Monoclinic Ag4PdSn from first principles

Ag4PdSn was built from Pd5Sn (R32) by replacing 80% of the Pd by Ag in an ordered pattern.

Structure relaxed by r2SCAN in a DFT program. Relaxed separately: PBEsol and the machine-learned potential PET-MAD-S 1.6.

Computing times, on virtual CPUs of a shared AMD EPYC server
Method | k-points | One run
r2SCAN | 9×9×9 | 3 min on 1 CPU
PBEsol | 9×9×9 | 2 min on 1 CPU
PET-MAD-S 1.6 | n/a | under 1 s on 1 CPU
One run is the wall time to compute the 6-atom cell from scratch, at fixed geometry with those k-points, plus any analysis of its bands, orbitals and charges, which differs between methods.

r2SCAN: This metal's shear constants change too much with the k-mesh or smearing to give. The density of states is a broadened average over interpolated bands, and can be 20% or more from the value at the Fermi level itself.

Formation energy (eV/atom): r2SCAN gives −0.084, PBEsol gives −0.118, PET-MAD-S 1.6 gives −0.066
Volume per atom (Å³): r2SCAN gives 17.64, PBEsol gives 17.06, PET-MAD-S 1.6 gives 17.71
Bulk modulus (GPa): r2SCAN gives 106, PBEsol gives 121, PET-MAD-S 1.6 gives 96
Density of states within 0.4 eV of E_F (states/eV per atom): r2SCAN gives 0.26, PBEsol gives 0.29

It has no band gap in r2SCAN.

At 0 K, PBEsol finds no imaginary vibration at the zone centre.

data_Ag4PdSn
_symmetry_space_group_name_H-M 'C2'
_symmetry_Int_Tables_number 5
_cell_length_a 8.874
_cell_length_b 5.072
_cell_length_c 5.426
_cell_angle_alpha 90
_cell_angle_beta 119.93
_cell_angle_gamma 90
loop_
_atom_site_label
_atom_site_fract_x
_atom_site_fract_y
_atom_site_fract_z
Ag1 0.3323 0.4964 0.5044
Ag2 0.3356 0.3391 0.0076
Pd1 0 0.3466 0
Sn1 0 0.4823 0.5